Relaxed structures: Sc7AlN8

In Sc7AlN8, one N atom in 16 (site 3 of 4) was replaced by C, O or As. All runs used one cell of 32 atoms, in which the atoms and the lattice relaxed.

Sc7AlN8 (P2/m), relaxed in r2SCAN+rVV10:
{"group": "P2/m", "cell": {"a": 5.446, "b": 3.14, "c": 10.403, "beta": 99.85}, "sites": [["Al", "1d", 0.5, 0, 0], ["N", "2m", 0.1317, 0, 0.8786], ["N", "2m", 0.376, 0, 0.6267], ["N", "2n", 0.1263, 0.5, 0.3727], ["N", "2n", 0.3828, 0.5, 0.1162], ["Sc", "1b", 0, 0.5, 0], ["Sc", "1c", 0, 0, 0.5], ["Sc", "1h", 0.5, 0.5, 0.5], ["Sc", "2m", 0.2519, 0, 0.2459], ["Sc", "2n", 0.2517, 0.5, 0.7542]]}

C substituting for N (site 3 of 4) in Sc7AlN8 (P2/m), 1 in 16, relaxed in r2SCAN:
32
Lattice="0 -6.3058 0 5.466 3.1529 0.0071 -1.8086 -3.1529 10.3025" pbc="T T T"
Al 2.736 -3.153 0.006
Al 2.752 0 0.014
N 1.874 -4.723 1.2
N 1.874 -1.582 1.2
N 4.519 -3.153 1.25
C 4.519 0 1.252
Sc 0.923 -3.153 2.539
Sc 0.923 0 2.534
Sc 3.631 -4.718 2.557
Sc 3.631 -1.588 2.557
N 0.016 -4.739 3.859
N 2.737 -3.153 3.861
N 0.016 -1.567 3.859
N 2.726 0 3.862
Sc -0.901 -6.306 5.159
Sc 1.824 -4.732 5.16
Sc 1.824 -1.574 5.16
Sc 4.559 0 5.158
N 0.922 -6.306 6.458
N 3.642 -4.73 6.468
N 0.922 -3.153 6.459
N 3.642 -1.576 6.468
Sc 0.02 -7.88 7.768
Sc 2.725 -6.306 7.771
Sc 0.02 -4.732 7.768
Sc 2.727 -3.153 7.776
N -0.864 -6.306 9.038
N -0.854 -3.153 9.049
N 1.778 -4.745 9.082
N 1.778 -1.56 9.082
Sc -1.794 -7.893 10.287
Sc -1.794 -4.718 10.287

C substituting for N (site 3 of 4) in Sc7AlN8 (P2/m), 1 in 16, relaxed in PBEsol:
32
Lattice="0 -6.2659 0 5.4327 3.133 0.0099 -1.7922 -3.133 10.2369" pbc="T T T"
Al 2.718 -3.133 0.007
Al 2.738 0 0.014
N 1.862 -4.695 1.198
N 4.499 -3.133 1.25
N 1.862 -1.571 1.198
C 4.501 0 1.252
Sc 3.614 -4.687 2.547
Sc 0.923 -3.133 2.524
Sc 3.614 -1.579 2.547
Sc 0.92 0 2.517
N 0.018 -4.708 3.836
N 2.724 -3.133 3.838
N 0.018 -1.558 3.836
N 2.714 0 3.84
Sc -0.893 -6.266 5.125
Sc 1.816 -4.702 5.128
Sc 1.816 -1.564 5.128
Sc 4.534 0 5.128
N 0.917 -6.266 6.418
N 3.623 -4.7 6.428
N 0.918 -3.133 6.419
N 3.623 -1.566 6.428
Sc 0.02 -7.83 7.713
Sc 2.712 -6.266 7.724
Sc 0.02 -4.702 7.713
Sc 2.713 -3.133 7.73
N -0.861 -6.266 8.978
N 1.772 -4.713 9.024
N -0.855 -3.133 8.986
N 1.772 -1.553 9.024
Sc -1.777 -7.844 10.221
Sc -1.777 -4.688 10.221

C substituting for N (site 3 of 4) in Sc7AlN8 (P2/m), 1 in 16, relaxed in r2SCAN+rVV10:
32
Lattice="0 -6.2945 0 5.4558 3.1472 0.0071 -1.8052 -3.1472 10.2838" pbc="T T T"
Al 2.731 -3.147 0.006
Al 2.747 0 0.013
N 1.87 -4.715 1.198
N 4.51 -3.147 1.248
N 1.87 -1.579 1.198
C 4.511 0 1.25
Sc 0.923 -3.147 2.534
Sc 0.921 0 2.528
Sc 3.625 -4.709 2.553
Sc 3.625 -1.585 2.553
N 0.015 -4.73 3.851
N 2.731 -3.147 3.854
N 0.015 -1.565 3.851
N 2.721 0 3.855
Sc -0.899 -6.294 5.15
Sc 4.551 0 5.149
Sc 1.821 -4.723 5.151
Sc 1.821 -1.571 5.151
N 0.92 -6.294 6.445
N 0.92 -3.147 6.447
N 3.636 -4.721 6.457
N 3.636 -1.573 6.457
Sc 0.019 -7.866 7.753
Sc 2.72 -6.294 7.757
Sc 0.019 -4.723 7.753
Sc 2.722 -3.147 7.763
N -0.863 -6.294 9.021
N -0.854 -3.147 9.032
N 1.774 -4.736 9.066
N 1.774 -1.558 9.066
Sc -1.791 -7.879 10.268
Sc -1.791 -4.71 10.268

O substituting for N (site 3 of 4) in Sc7AlN8 (P2/m), 1 in 16, relaxed in r2SCAN:
32
Lattice="0 -6.2637 0 5.463 3.1318 0.0288 -1.7667 -3.1318 10.2665" pbc="T T T"
Al 2.73 -3.132 0.018
N 1.905 -4.711 1.188
N 1.905 -1.553 1.188
N 4.534 -3.132 1.271
O 4.628 0 1.332
Sc 0.963 0 2.539
Sc 3.667 -4.685 2.575
Sc 0.99 -3.132 2.571
Sc 3.667 -1.578 2.575
N 0.042 -4.692 3.815
N 2.768 -3.132 3.831
N 0.042 -1.572 3.815
N 2.769 0 3.832
Sc -0.876 -6.264 5.136
Sc -0.877 -3.132 5.134
Sc 1.854 -4.7 5.155
Sc 1.854 -1.564 5.155
N 0.944 -3.132 6.448
N 0.946 -6.264 6.45
N 3.661 -4.699 6.472
N 3.661 -1.565 6.472
Sc 0.029 -7.821 7.723
Sc 2.742 -6.264 7.745
Sc 0.029 -4.707 7.723
Sc 2.742 -3.132 7.759
N -0.852 -6.264 9.042
N -0.855 -3.132 9.039
N 1.789 -4.678 9.125
N 1.789 -1.586 9.125
Al 0.803 -3.132 10.17
Sc 3.69 -4.704 10.285
Sc 3.69 -1.56 10.285

O substituting for N (site 3 of 4) in Sc7AlN8 (P2/m), 1 in 16, relaxed in PBEsol:
32
Lattice="0 -6.2289 0 5.4265 3.1145 0.0272 -1.7576 -3.1145 10.2032" pbc="T T T"
Al 2.713 -3.114 0.016
N 1.888 -4.682 1.187
N 1.888 -1.547 1.187
N 4.509 -3.114 1.266
O 4.58 0 1.313
Sc 0.953 0 2.523
Sc 3.643 -4.66 2.561
Sc 0.981 -3.114 2.552
Sc 3.643 -1.569 2.561
N 0.039 -4.665 3.793
N 2.747 -3.114 3.808
N 0.039 -1.564 3.793
N 2.749 0 3.81
Sc -0.872 -6.229 5.106
Sc 1.839 -4.673 5.123
Sc -0.873 -3.114 5.102
Sc 1.839 -1.556 5.123
N 0.937 -6.229 6.408
N 3.636 -4.673 6.429
N 0.935 -3.114 6.407
N 3.636 -1.556 6.429
Sc 0.026 -7.779 7.673
Sc 2.722 -6.229 7.698
Sc 0.026 -4.679 7.673
Sc 2.724 -3.114 7.71
N -0.85 -6.229 8.982
N -0.857 -3.114 8.977
N 1.78 -4.654 9.062
N 1.78 -1.575 9.062
Al 0.813 -3.114 10.118
Sc 3.665 -4.679 10.22
Sc 3.665 -1.55 10.22

O substituting for N (site 3 of 4) in Sc7AlN8 (P2/m), 1 in 16, relaxed in r2SCAN+rVV10:
32
Lattice="0 -6.2528 0 5.4513 3.1264 0.0275 -1.7653 -3.1264 10.247" pbc="T T T"
Al 2.724 -3.126 0.017
N 1.9 -4.702 1.186
N 1.9 -1.551 1.186
N 4.524 -3.126 1.268
O 4.611 0 1.324
Sc 0.959 0 2.533
Sc 3.658 -4.678 2.569
Sc 0.987 -3.126 2.564
Sc 3.658 -1.575 2.569
N 0.04 -4.683 3.807
N 2.761 -3.126 3.823
N 0.04 -1.569 3.807
N 2.762 0 3.825
Sc -0.875 -6.253 5.127
Sc 1.848 -4.691 5.145
Sc -0.876 -3.126 5.124
Sc 1.848 -1.561 5.145
N 0.943 -6.253 6.437
N 0.941 -3.126 6.435
N 3.653 -4.691 6.459
N 3.653 -1.562 6.459
Sc 0.027 -7.808 7.708
Sc 2.735 -6.253 7.73
Sc 0.027 -4.698 7.708
Sc 2.735 -3.126 7.744
N -0.85 -6.253 9.025
N -0.855 -3.126 9.021
N 1.785 -4.67 9.106
N 1.785 -1.583 9.106
Al 0.805 -3.126 10.154
Sc 3.68 -4.696 10.264
Sc 3.68 -1.557 10.264

As substituting for N (site 3 of 4) in Sc7AlN8 (P2/m), 1 in 16, relaxed in r2SCAN (doubtful: a reported test of magnetic order or of stability may not show what is said of it):
32
Lattice="0 -6.4983 0 5.4751 3.2492 -0.1226 -2.0564 -3.2492 10.672" pbc="T T T"
Al 2.486 -3.249 0.353
As 4.24 0 1.112
N 4.362 -3.249 1.164
N 1.656 -4.72 1.418
N 1.656 -1.779 1.418
Sc 0.798 -6.498 2.616
Sc 3.449 -4.779 2.715
Sc 3.449 -1.719 2.715
Sc 0.788 -3.249 2.771
N -0.146 -4.909 4.037
N 2.593 -3.249 4.026
N -0.146 -1.589 4.037
N 2.571 0 3.976
Sc 1.692 -4.885 5.305
Sc 1.692 -1.613 5.305
Sc 4.436 0 5.258
Sc -1.009 -6.498 5.352
N 0.801 -6.498 6.647
N 3.562 -4.888 6.559
N 0.808 -3.249 6.589
N 3.562 -1.61 6.559
Sc 2.675 -3.249 7.818
Sc -0.073 -4.925 7.946
Sc -0.073 -1.574 7.946
Sc 2.616 0 7.912
N 1.755 -4.768 9.067
N 1.755 -1.731 9.067
N -0.93 -3.249 9.324
N -0.878 -6.498 9.434
Al 0.888 -3.249 9.925
Sc -1.936 -8.202 10.608
Sc -1.936 -4.795 10.608

As substituting for N (site 3 of 4) in Sc7AlN8 (P2/m), 1 in 16, relaxed in PBEsol (doubtful: this method may have relaxed the cell to another structure than the given one):
32
Lattice="0 -6.3725 0 5.4845 3.1862 -0.008 -1.8432 -3.1862 10.3833" pbc="T T T"
Al 2.752 -3.186 0.033
N 1.832 -4.725 1.236
N 1.832 -1.648 1.236
As 4.426 0 1.208
N 4.547 -3.186 1.258
Sc 0.985 -3.186 2.64
Sc 0.938 0 2.552
Sc 3.614 -4.67 2.706
Sc 3.614 -1.702 2.706
N -0.008 -4.801 3.917
N -0.008 -1.571 3.917
N 2.712 0 3.929
N 2.713 -3.186 3.95
Sc -0.902 -6.372 5.238
Sc 1.81 -4.791 5.224
Sc 1.81 -1.581 5.224
Sc 4.557 0 5.202
N 0.903 -6.372 6.497
N 3.639 -4.781 6.507
N 0.907 -3.186 6.497
N 3.639 -1.591 6.507
Sc 0.01 -7.939 7.774
Sc 2.705 -6.372 7.806
Sc 0.01 -4.806 7.774
Sc 2.733 -3.186 7.818
N -0.871 -6.372 9.073
N 1.757 -4.793 9.089
N -0.855 -3.186 9.054
N 1.757 -1.58 9.089
Al 0.801 -3.186 10.11
Sc -1.715 -8.052 10.313
Sc -1.715 -4.693 10.313

As substituting for N (site 3 of 4) in Sc7AlN8 (P2/m), 1 in 16, relaxed in r2SCAN+rVV10:
32
Lattice="0 -6.4779 0 5.4677 3.2389 -0.1064 -2.0232 -3.2389 10.6201" pbc="T T T"
Al 2.51 -3.239 0.317
As 4.254 0 1.125
N 4.38 -3.239 1.172
N 1.677 -4.71 1.394
N 1.677 -1.768 1.394
Sc 0.821 -6.478 2.6
Sc 3.466 -4.76 2.709
Sc 3.466 -1.718 2.709
Sc 0.81 -3.239 2.753
N -0.127 -4.893 4.016
N 2.606 -3.239 4.014
N -0.127 -1.585 4.016
N 2.586 0 3.965
Sc 4.445 0 5.244
Sc -0.992 -6.478 5.329
Sc 1.706 -4.87 5.289
Sc 1.706 -1.608 5.289
N 3.568 -4.871 6.545
N 3.568 -1.607 6.545
N 0.814 -6.478 6.62
N 0.82 -3.239 6.569
Sc 2.685 -3.239 7.808
Sc -0.061 -4.905 7.913
Sc -0.061 -1.573 7.913
Sc 2.622 0 7.893
N 1.754 -4.763 9.058
N 1.754 -1.715 9.058
N -0.917 -3.239 9.278
N -0.872 -6.478 9.373
Al 0.886 -3.239 9.92
Sc -1.903 -8.177 10.558
Sc -1.903 -4.778 10.558
